Relaxed structures: Pu2Pt2In

Films of Pu2Pt2In with (100) faces were cut to different thicknesses. Each has the bulk's composition, and bare surfaces. Indices refer to the conventional cell of the ordered crystal (P4/mbm). The in-plane lattice was held at the bulk's, and all atoms relaxed.

Pu2Pt2In (P4/mbm), spin-polarized, not the ground state, relaxed in PBEsol:
{"group": "P4/mbm", "cell": {"a": 7.553, "c": 3.775}, "sites": [["In", "2a", 0, 0, 0], ["Pt", "4g", 0.1323, 0.6323, 0], ["Pu", "4h", 0.1702, 0.3298, 0.5]]}

The (100) surface of Pu2Pt2In (P4/mbm), 3.8 Å film, spin-polarized, not the ground state, relaxed in PBEsol:
5
Lattice="7.5533 0 0 0 3.775 0 0 0 15.5719" pbc="T T F"
Pu 2.984 1.887 6.309
Pt 5.042 0 7.274
In 0 0 7.786
Pt 2.512 0 8.298
Pu 4.569 1.887 9.263

The (100) surface of Pu2Pt2In (P4/mbm), 7.6 Å film, spin-polarized, not the ground state, relaxed in PBEsol:
10
Lattice="7.5533 0 0 0 3.775 0 0 0 19.3485" pbc="T T F"
Pu 2.678 1.887 6.575
Pt 4.841 0 6.923
In 7.507 0 7.738
Pt 2.638 0 8.751
Pu 4.996 1.887 9.049
Pu 1.22 1.887 10.3
Pt 6.414 0 10.597
In 3.731 0 11.61
Pt 1.064 0 12.425
Pu 6.455 1.887 12.773

The (100) surface of Pu2Pt2In (P4/mbm), 11.3 Å film, spin-polarized, not the ground state, relaxed in PBEsol:
15
Lattice="7.5533 0 0 0 3.775 0 0 0 23.1252" pbc="T T F"
Pu 2.766 1.887 6.575
Pt 4.922 0 6.918
In 0.036 0 7.719
Pt 2.726 0 8.748
Pu 5.076 1.887 9.067
Pu 1.282 1.887 10.291
Pt 6.562 0 10.541
In 3.777 0 11.563
Pt 0.991 0 12.585
Pu 6.271 1.887 12.834
Pu 2.477 1.887 14.058
Pt 4.827 0 14.377
In 7.518 0 15.406
Pt 2.632 0 16.207
Pu 4.788 1.887 16.55
